Relaxed structures: HfSeTe

One point defect at a time was put into HfSeTe: Se vacancy; Se-on-Te antisite; Hf vacancy. The perfect cell has 27 atoms. Its lattice was held, and the atoms relaxed.

HfSeTe (P3m1), relaxed in r2SCAN+D3(BJ) (VASP):
{"group": "P3m1", "cell": {"a": 3.856, "c": 6.501}, "sites": [["Hf", "1c", "2/3", "1/3", 0.0188], ["Se", "1b", "1/3", "2/3", 0.2432], ["Te", "1a", 0, 0, 0.738]]}

A neutral Se vacancy in HfSeTe (P3m1), 27-atom cell, relaxed in r2SCAN+D3(BJ) (VASP):
{"group": "R3m", "cell": {"a": 11.569, "c": 19.503}, "sites": [["Hf", "9b", 0.0793, 0.5396, 0.442], ["Hf", "9b", 0.1107, 0.2215, 0.4518], ["Hf", "9b", 0.111, 0.2221, 0.1196], ["Se", "3a", 0, 0, 0.1946], ["Se", "3a", 0, 0, 0.5276], ["Se", "18c", 0.0013, 0.3372, 0.5266], ["Te", "9b", 0.2091, 0.1045, 0.0183], ["Te", "9b", 0.217, 0.1085, 0.6955], ["Te", "9b", 0.2222, 0.1111, 0.3585]]}

A neutral Se vacancy in HfSeTe (P3m1), 27-atom cell, relaxed in rev-vdW-DF2 (VASP):
{"group": "R3m", "cell": {"a": 11.483, "c": 19.434}, "sites": [["Hf", "9b", 0.0827, 0.5414, 0.4423], ["Hf", "9b", 0.1107, 0.2215, 0.4514], ["Hf", "9b", 0.1108, 0.5554, 0.7869], ["Se", "3a", 0, 0, 0.1972], ["Se", "3a", 0, 0, 0.5294], ["Se", "18c", 0.0021, 0.331, 0.8621], ["Te", "9b", 0.2097, 0.1049, 0.0175], ["Te", "9b", 0.2182, 0.1091, 0.6921], ["Te", "9b", 0.2219, 0.4439, 0.023]]}

A neutral Se-on-Te antisite in HfSeTe (P3m1), 27-atom cell, relaxed in r2SCAN+D3(BJ) (VASP):
{"group": "R3m", "cell": {"a": 11.569, "c": 19.503}, "sites": [["Hf", "9b", 0.2184, 0.1092, 0.3389], ["Hf", "9b", 0.2219, 0.111, 0.0058], ["Hf", "9b", 0.2219, 0.4439, 0.3387], ["Se", "3a", 0, 0, 0.2606], ["Se", "9b", 0.1093, 0.5547, 0.0816], ["Se", "9b", 0.1104, 0.5552, 0.7471], ["Se", "9b", 0.1111, 0.5555, 0.4133], ["Te", "3a", 0, 0, 0.5786], ["Te", "3a", 0, 0, 0.9119], ["Te", "18c", 0.0021, 0.3347, 0.9121]]}

A neutral Se-on-Te antisite in HfSeTe (P3m1), 27-atom cell, relaxed in rev-vdW-DF2 (VASP):
{"group": "R3m", "cell": {"a": 11.483, "c": 19.434}, "sites": [["Hf", "9b", 0.2184, 0.1092, 0.3387], ["Hf", "9b", 0.2219, 0.4438, 0.3388], ["Hf", "9b", 0.222, 0.111, 0.006], ["Se", "3a", 0, 0, 0.2579], ["Se", "9b", 0.1096, 0.5548, 0.0837], ["Se", "9b", 0.1103, 0.5551, 0.7493], ["Se", "9b", 0.1111, 0.2221, 0.7489], ["Te", "3a", 0, 0, 0.5764], ["Te", "3a", 0, 0, 0.9098], ["Te", "18c", 0.0018, 0.3344, 0.9099]]}

A neutral Hf vacancy in HfSeTe (P3m1), 27-atom cell, relaxed in r2SCAN+D3(BJ) (VASP):
{"group": "R3m", "cell": {"a": 11.569, "c": 19.503}, "sites": [["Hf", "3a", 0, 0, 0.2351], ["Hf", "3a", 0, 0, 0.563], ["Hf", "18c", 0.0061, 0.3348, 0.5657], ["Se", "9b", 0.2137, 0.1069, 0.9618], ["Se", "9b", 0.2208, 0.1104, 0.6379], ["Se", "9b", 0.2219, 0.4438, 0.9724], ["Te", "9b", 0.0637, 0.5319, 0.463], ["Te", "9b", 0.1073, 0.2145, 0.1339], ["Te", "9b", 0.1108, 0.5554, 0.1353]]}

A neutral Hf vacancy in HfSeTe (P3m1), 27-atom cell, relaxed in rev-vdW-DF2 (VASP):
{"group": "R3m", "cell": {"a": 11.483, "c": 19.434}, "sites": [["Hf", "3a", 0, 0, 0.2296], ["Hf", "3a", 0, 0, 0.5641], ["Hf", "18c", 0.0059, 0.3362, 0.5643], ["Se", "9b", 0.2215, 0.1107, 0.3057], ["Se", "9b", 0.2217, 0.1109, 0.9687], ["Se", "9b", 0.2218, 0.1109, 0.639], ["Te", "9b", 0.0993, 0.5496, 0.4643], ["Te", "9b", 0.1103, 0.2205, 0.1315], ["Te", "9b", 0.1105, 0.221, 0.4658]]}
